Crystal record: BaAu3In (I4mm)

BaAu3In was modelled from BaAg3In (I4mm) by replacing Ag by Au.

How was it computed?
The geometry is from r2SCAN (our DFT code, 500 eV cutoff) under symmetry constraints. Values from the hybrid HSE06 (our DFT code), PBEsol (our DFT code) and the machine-learned potential PET-MAD-S 1.6 follow a separate relaxation.

Computing times, on virtual CPUs of a shared AMD EPYC server
Method | k-points | One run
r2SCAN (our DFT code) | 10×10×10 | 1.8 min on 1 CPU
r2SCAN (VASP) | 10×10×10 | not given
PBEsol (our DFT code) | 10×10×10 | 60 s on 1 CPU
r2SCAN+SOC (our DFT code) | 10×10×10 | 1.8 min on 2 CPUs
HSE06 (our DFT code) | 8×8×8 | 64 s on 8 CPUs
PET-MAD-S 1.6 | n/a | under 1 s on 1 CPU
One run is the wall time to compute the 5-atom cell from scratch, at fixed geometry with those k-points, plus any analysis of its bands, orbitals and charges, which differs between methods.

A machine-learned potential finds that this structure, once disturbed, distorts and gains at least 9 meV per atom. HSE06 tends to make a metal's bands too wide and its moments too large, so a GGA is often nearer to measurement. The density of states is a broadened average over interpolated bands, and can be 20% or more from the value at the Fermi level itself.

Where are the atoms?
The crystal is tetragonal (I4mm). Its primitive cell in POSCAR format:
BaAu3In
1.0
-2.5305 2.5305 5.0144
2.5305 -2.5305 5.0144
2.5305 2.5305 -5.0144
Au In Ba
3 1 1
Direct
0.3698 0.3698 0
0.7456 0.2456 0.5
0.2456 0.7456 0.5
0.6368 0.6368 0
0 0 0

What is known of its stability?
At 0 K, r2SCAN finds a vibration that is very soft or unstable.

What does the calculation predict?
Method | Formation energy (eV/atom) | Volume per atom (Å³) | Density of states at E_F (states/eV per atom) | Highest phonon at Γ (cm⁻¹)
r2SCAN | −0.589 | 25.69 | 0.38 | 156
HSE06 | −0.515 | 25.94 | 0.33 | 149
PBEsol | −0.485 | 24.81 | 0.40 | 159
PET-MAD-S 1.6 | −0.587 | 25.42 | n/a | 169

It has no band gap in r2SCAN. It has none in HSE06 either.